Relaxed structures: In3GaTe4

The amount of Cd in In3GaTe4 was varied, by putting it in place of one In atom (site 2 of 3) in cells of 32 and 16 atoms. In each cell the atoms and the lattice relaxed.

In3GaTe4 (P3m1), relaxed in r2SCAN+D3(BJ) (VASP):
{"group": "P3m1", "cell": {"a": 4.253, "c": 17.596}, "sites": [["Ga", "1a", 0, 0, 0.5792], ["In", "1a", 0, 0, 0.4308], ["In", "1b", "1/3", "2/3", 0.0771], ["In", "1b", "1/3", "2/3", 0.9193], ["Te", "1b", "1/3", "2/3", 0.3509], ["Te", "1b", "1/3", "2/3", 0.6464], ["Te", "1c", "2/3", "1/3", 0.1573], ["Te", "1c", "2/3", "1/3", 0.839]]}

Cd substituting for In (site 2 of 3) in In3GaTe4 (P3m1), 8.33% Cd, spin-polarized, relaxed in r2SCAN+D3(BJ) (VASP):
{"group": "P3m1", "cell": {"a": 8.539, "c": 17.178}, "sites": [["Cd", "1a", 0, 0, 0.915], ["Ga", "1b", "1/3", "2/3", 0.5827], ["Ga", "3d", 0.3341, 0.1671, 0.5822], ["In", "1a", 0, 0, 0.0735], ["In", "1b", "1/3", "2/3", 0.4302], ["In", "3d", 0.0047, 0.5023, 0.0781], ["In", "3d", 0.0073, 0.5037, 0.9158], ["In", "3d", 0.3341, 0.1671, 0.4299], ["Te", "1a", 0, 0, 0.3497], ["Te", "1a", 0, 0, 0.6494], ["Te", "1c", "2/3", "1/3", 0.1563], ["Te", "1c", "2/3", "1/3", 0.8404], ["Te", "3d", 0.0004, 0.5002, 0.3489], ["Te", "3d", 0.1658, 0.3315, 0.1601], ["Te", "3d", 0.1668, 0.3335, 0.8355], ["Te", "3d", 0.5001, 0.0002, 0.6504]]}

Cd substituting for In (site 2 of 3) in In3GaTe4 (P3m1), 8.33% Cd, spin-polarized, relaxed in PBE+D3(BJ) (VASP):
{"group": "P3m1", "cell": {"a": 8.539, "c": 16.857}, "sites": [["Cd", "1a", 0, 0, 0.913], ["Ga", "1b", "1/3", "2/3", 0.5845], ["Ga", "3d", 0.3343, 0.1672, 0.584], ["In", "1a", 0, 0, 0.0745], ["In", "1b", "1/3", "2/3", 0.4284], ["In", "3d", 0.0051, 0.5026, 0.0802], ["In", "3d", 0.0075, 0.5037, 0.9144], ["In", "3d", 0.3344, 0.1672, 0.4281], ["Te", "1a", 0, 0, 0.345], ["Te", "1a", 0, 0, 0.6536], ["Te", "1c", "2/3", "1/3", 0.1614], ["Te", "1c", "2/3", "1/3", 0.8356], ["Te", "3d", 0.0005, 0.5002, 0.344], ["Te", "3d", 0.1654, 0.3308, 0.1654], ["Te", "3d", 0.1667, 0.3333, 0.8303], ["Te", "3d", 0.5001, 0.0001, 0.6549]]}

Cd substituting for In (site 2 of 3) in In3GaTe4 (P3m1), 16.7% Cd, spin-polarized, relaxed in r2SCAN+D3(BJ) (VASP):
16
Lattice="4.2544 0 0 -2.1272 3.6844 0 0 0 34.6892" pbc="T T T"
In 0 2.456 1.378
Te 2.127 1.228 2.788
Te 0 2.456 6.161
In 0 0 7.567
Ga 0 0 10.18
Te 0 2.456 11.355
Te 2.127 1.228 14.529
Cd 0 2.456 15.863
In 0 2.456 18.626
Te 2.127 1.228 20.052
Te 0 2.456 23.307
In 0 0 24.709
Ga 0 0 27.322
Te 0 2.456 28.505
Te 2.127 1.228 31.879
In 0 2.456 33.291

Cd substituting for In (site 2 of 3) in In3GaTe4 (P3m1), 16.7% Cd, spin-polarized, relaxed in PBE+D3(BJ) (VASP):
16
Lattice="4.2564 0 0 -2.1282 3.6861 0 0 0 33.7273" pbc="T T T"
In 0 2.457 1.391
Te 2.128 1.229 2.829
Te 0 2.457 5.912
In 0 0 7.343
Ga 0 0 9.973
Te 0 2.457 11.159
Te 2.128 1.229 13.983
Cd 0 2.457 15.375
In 0 2.457 18.131
Te 2.128 1.229 19.606
Te 0 2.457 22.539
In 0 0 23.962
Ga 0 0 26.59
Te 0 2.457 27.795
Te 2.128 1.229 30.897
In 0 2.457 32.335
